Relaxed structures: RbAgAlF6

In RbAgAlF6, every Rb atom was replaced by Na, K or Cs. Each began in the structure of RbAgAlF6, and the atoms and the lattice relaxed within its symmetry.

RbAgAlF6 (C2), relaxed in SOGGA (VASP):
{"group": "C2", "cell": {"a": 5.618, "b": 9.279, "c": 5.833, "beta": 91.38}, "sites": [["Ag", "2b", 0, 0.6717, 0.5], ["Al", "2b", 0, 0.3353, 0.5], ["F", "4c", 0.1138, 0.4846, 0.6836], ["F", "4c", 0.1302, 0.2103, 0.6957], ["F", "4c", 0.2193, 0.8337, 0.6607], ["Rb", "2a", 0, 0.0006, 0]]}

RbAgAlF6 (C2), relaxed in r2SCAN+SOC (our DFT code):
{"group": "C2", "cell": {"a": 5.658, "b": 9.253, "c": 5.863, "beta": 91.66}, "sites": [["Ag", "2b", 0, 0.6721, 0.5], ["Al", "2b", 0, 0.3348, 0.5], ["F", "4c", 0.1142, 0.4845, 0.6817], ["F", "4c", 0.1259, 0.2104, 0.6949], ["F", "4c", 0.2205, 0.8348, 0.656], ["Rb", "2a", 0, 0.9985, 0]]}

RbAgAlF6 (C2), relaxed in LDA (CP2K):
{"group": "C2", "cell": {"a": 5.494, "b": 9.26, "c": 5.67, "beta": 90.95}, "sites": [["Ag", "2b", 0, 0.6714, 0.5], ["Al", "2b", 0, 0.3367, 0.5], ["F", "4c", 0.1151, 0.4825, 0.6881], ["F", "4c", 0.1348, 0.2101, 0.6945], ["F", "4c", 0.2203, 0.8349, 0.6682], ["Rb", "2a", 0, 0.0019, 0]]}

NaAgAlF6 (C2), relaxed in PBEsol (our DFT code):
{"group": "C2", "cell": {"a": 5.551, "b": 9.064, "c": 4.821, "beta": 92.29}, "sites": [["Ag", "2b", 0, 0.6729, 0.5], ["Al", "2b", 0, 0.3339, 0.5], ["F", "4c", 0.127, 0.2002, 0.7297], ["F", "4c", 0.1324, 0.4835, 0.719], ["F", "4c", 0.2184, 0.8401, 0.6965], ["Na", "2a", 0, 0.0104, 0]]}

NaAgAlF6 (C2), relaxed in SOGGA (VASP):
{"group": "C2", "cell": {"a": 5.522, "b": 9.071, "c": 4.783, "beta": 92.02}, "sites": [["Ag", "2b", 0, 0.673, 0.5], ["Al", "2b", 0, 0.3346, 0.5], ["F", "4c", 0.1285, 0.2001, 0.7302], ["F", "4c", 0.133, 0.4835, 0.7204], ["F", "4c", 0.2177, 0.8405, 0.6996], ["Na", "2a", 0, 0.0089, 0]]}

NaAgAlF6 (C2), relaxed in r2SCAN+SOC (our DFT code):
{"group": "C2", "cell": {"a": 5.583, "b": 9.017, "c": 4.71, "beta": 93.0}, "sites": [["Ag", "2b", 0, 0.6734, 0.5], ["Al", "2b", 0, 0.3333, 0.5], ["F", "4c", 0.1252, 0.1998, 0.7347], ["F", "4c", 0.1341, 0.4836, 0.723], ["F", "4c", 0.2199, 0.8413, 0.6969], ["Na", "2a", 0, 0.0087, 0]]}

NaAgAlF6 (C2), relaxed in HSE06 (our DFT code):
{"group": "C2", "cell": {"a": 5.595, "b": 9.075, "c": 4.858, "beta": 92.74}, "sites": [["Ag", "2b", 0, 0.673, 0.5], ["Al", "2b", 0, 0.3334, 0.5], ["F", "4c", 0.1254, 0.2004, 0.7276], ["F", "4c", 0.1321, 0.4833, 0.7152], ["F", "4c", 0.221, 0.8389, 0.6913], ["Na", "2a", 0, 0.0131, 0]]}

KAgAlF6 (C2), relaxed in PBEsol (our DFT code):
{"group": "C2", "cell": {"a": 5.617, "b": 9.232, "c": 5.512, "beta": 91.6}, "sites": [["Ag", "2b", 0, 0.672, 0.5], ["Al", "2b", 0, 0.3347, 0.5], ["F", "4c", 0.1182, 0.4842, 0.6934], ["F", "4c", 0.1285, 0.2079, 0.7055], ["F", "4c", 0.2193, 0.8352, 0.6701], ["K", "2a", 0, 0.0035, 0]]}

KAgAlF6 (C2), relaxed in SOGGA (VASP):
{"group": "C2", "cell": {"a": 5.599, "b": 9.232, "c": 5.488, "beta": 91.53}, "sites": [["Ag", "2b", 0, 0.672, 0.5], ["Al", "2b", 0, 0.3351, 0.5], ["F", "4c", 0.1181, 0.4843, 0.6943], ["F", "4c", 0.1299, 0.208, 0.7061], ["F", "4c", 0.2191, 0.8352, 0.6714], ["K", "2a", 0, 0.0029, 0]]}

KAgAlF6 (C2), relaxed in r2SCAN+SOC (our DFT code):
{"group": "C2", "cell": {"a": 5.646, "b": 9.204, "c": 5.467, "beta": 91.93}, "sites": [["Ag", "2b", 0, 0.6724, 0.5], ["Al", "2b", 0, 0.3345, 0.5], ["F", "4c", 0.1185, 0.4843, 0.694], ["F", "4c", 0.1258, 0.2082, 0.7073], ["F", "4c", 0.2204, 0.8361, 0.6677], ["K", "2a", 0, 0.001, 0]]}

KAgAlF6 (C2), relaxed in HSE06 (our DFT code):
{"group": "C2", "cell": {"a": 5.667, "b": 9.249, "c": 5.561, "beta": 91.81}, "sites": [["Ag", "2b", 0, 0.6723, 0.5], ["Al", "2b", 0, 0.3345, 0.5], ["F", "4c", 0.1168, 0.4843, 0.69], ["F", "4c", 0.1261, 0.2085, 0.703], ["F", "4c", 0.2212, 0.8343, 0.6654], ["K", "2a", 0, 0.0037, 0]]}

KAgAlF6 (C2), relaxed in LDA (CP2K):
{"group": "C2", "cell": {"a": 5.488, "b": 9.214, "c": 5.253, "beta": 91.15}, "sites": [["Ag", "2b", 0, 0.6718, 0.5], ["Al", "2b", 0, 0.3365, 0.5], ["F", "4c", 0.1195, 0.4823, 0.7016], ["F", "4c", 0.1343, 0.2079, 0.7081], ["F", "4c", 0.2202, 0.8363, 0.6816], ["K", "2a", 0, 0.0034, 0]]}

CsAgAlF6 (C2), relaxed in PBEsol (our DFT code):
{"group": "C2", "cell": {"a": 5.656, "b": 9.333, "c": 6.265, "beta": 91.21}, "sites": [["Ag", "2b", 0, 0.6716, 0.5], ["Al", "2b", 0, 0.3353, 0.5], ["Cs", "2a", 0, 0.9986, 0], ["F", "4c", 0.1095, 0.4847, 0.6716], ["F", "4c", 0.1289, 0.2125, 0.6838], ["F", "4c", 0.2197, 0.8325, 0.6483]]}

CsAgAlF6 (C2), relaxed in SOGGA (VASP):
{"group": "C2", "cell": {"a": 5.635, "b": 9.328, "c": 6.242, "beta": 91.16}, "sites": [["Ag", "2b", 0, 0.6715, 0.5], ["Al", "2b", 0, 0.3356, 0.5], ["Cs", "2a", 0, 0.9983, 0], ["F", "4c", 0.1095, 0.4848, 0.6724], ["F", "4c", 0.1302, 0.2125, 0.6844], ["F", "4c", 0.2193, 0.8324, 0.6494]]}

CsAgAlF6 (C2), relaxed in r2SCAN+SOC (our DFT code):
{"group": "C2", "cell": {"a": 5.672, "b": 9.3, "c": 6.323, "beta": 91.35}, "sites": [["Ag", "2b", 0, 0.672, 0.5], ["Al", "2b", 0, 0.3352, 0.5], ["Cs", "2a", 0, 0.9958, 0], ["F", "4c", 0.1099, 0.4847, 0.6693], ["F", "4c", 0.1256, 0.2124, 0.682], ["F", "4c", 0.2203, 0.8337, 0.644]]}

CsAgAlF6 (C2), relaxed in HSE06 (our DFT code):
{"group": "C2", "cell": {"a": 5.71, "b": 9.346, "c": 6.355, "beta": 91.35}, "sites": [["Ag", "2b", 0, 0.672, 0.5], ["Al", "2b", 0, 0.3351, 0.5], ["Cs", "2a", 0, 0.9983, 0], ["F", "4c", 0.1075, 0.4849, 0.668], ["F", "4c", 0.1257, 0.213, 0.6807], ["F", "4c", 0.2214, 0.8318, 0.6431]]}

CsAgAlF6 (C2), relaxed in LDA (CP2K):
{"group": "C2", "cell": {"a": 5.515, "b": 9.296, "c": 6.105, "beta": 90.78}, "sites": [["Ag", "2b", 0, 0.6711, 0.5], ["Al", "2b", 0, 0.3366, 0.5], ["Cs", "2a", 0, 0.9996, 0], ["F", "4c", 0.11, 0.483, 0.6756], ["F", "4c", 0.1341, 0.2124, 0.6829], ["F", "4c", 0.2197, 0.8334, 0.655]]}

CsAgAlF6 (C2), held on the lattice of RbAgAlF6, relaxed in r2SCAN (our DFT code):
{"group": "C2", "cell": {"a": 5.635, "b": 9.282, "c": 5.863, "beta": 91.45}, "sites": [["Ag", "2b", 0, 0.672, 0.5], ["Al", "2b", 0, 0.3361, 0.5], ["Cs", "2a", 0, 0.9928, 0], ["F", "4c", 0.1043, 0.4848, 0.6842], ["F", "4c", 0.1308, 0.2135, 0.6937], ["F", "4c", 0.2218, 0.8336, 0.6534]]}

CsAgAlF6 (C2), held on the lattice of RbAgAlF6, relaxed in PBEsol (our DFT code):
{"group": "C2", "cell": {"a": 5.636, "b": 9.284, "c": 5.859, "beta": 91.44}, "sites": [["Ag", "2b", 0, 0.6719, 0.5], ["Al", "2b", 0, 0.3358, 0.5], ["Cs", "2a", 0, 0.9946, 0], ["F", "4c", 0.1058, 0.4853, 0.6844], ["F", "4c", 0.1323, 0.2133, 0.6951], ["F", "4c", 0.2209, 0.8326, 0.6562]]}

CsAgAlF6 (C2), held on the lattice of RbAgAlF6, relaxed in SOGGA (VASP):
{"group": "C2", "cell": {"a": 5.619, "b": 9.279, "c": 5.833, "beta": 91.4}, "sites": [["Ag", "2b", 0, 0.6718, 0.5], ["Al", "2b", 0, 0.3359, 0.5], ["Cs", "2a", 0, 0.9946, 0], ["F", "4c", 0.1055, 0.4855, 0.6854], ["F", "4c", 0.1335, 0.2134, 0.6961], ["F", "4c", 0.2206, 0.8324, 0.6574]]}

CsAgAlF6 (C2), held on the lattice of RbAgAlF6, relaxed in r2SCAN+SOC (our DFT code):
{"group": "C2", "cell": {"a": 5.658, "b": 9.253, "c": 5.863, "beta": 91.66}, "sites": [["Ag", "2b", 0, 0.6723, 0.5], ["Al", "2b", 0, 0.3357, 0.5], ["Cs", "2a", 0, 0.9913, 0], ["F", "4c", 0.1047, 0.4854, 0.6841], ["F", "4c", 0.1292, 0.2134, 0.695], ["F", "4c", 0.2218, 0.8339, 0.6516]]}

CsAgAlF6 (C2), held on the lattice of RbAgAlF6, relaxed in HSE06 (our DFT code):
{"group": "C2", "cell": {"a": 5.689, "b": 9.302, "c": 5.923, "beta": 91.62}, "sites": [["Ag", "2b", 0, 0.6724, 0.5], ["Al", "2b", 0, 0.3357, 0.5], ["Cs", "2a", 0, 0.9935, 0], ["F", "4c", 0.1048, 0.4856, 0.6807], ["F", "4c", 0.1289, 0.2137, 0.6923], ["F", "4c", 0.2225, 0.8323, 0.6512]]}

CsAgAlF6 (C2), held on the lattice of RbAgAlF6, relaxed in LDA (CP2K):
{"group": "C2", "cell": {"a": 5.495, "b": 9.258, "c": 5.67, "beta": 90.97}, "sites": [["Ag", "2b", 0, 0.6704, 0.5], ["Al", "2b", 0, 0.3368, 0.5], ["Cs", "2a", 0, 0.9975, 0], ["F", "4c", 0.1017, 0.4833, 0.6913], ["F", "4c", 0.1373, 0.2145, 0.6968], ["F", "4c", 0.2202, 0.8323, 0.6628]]}
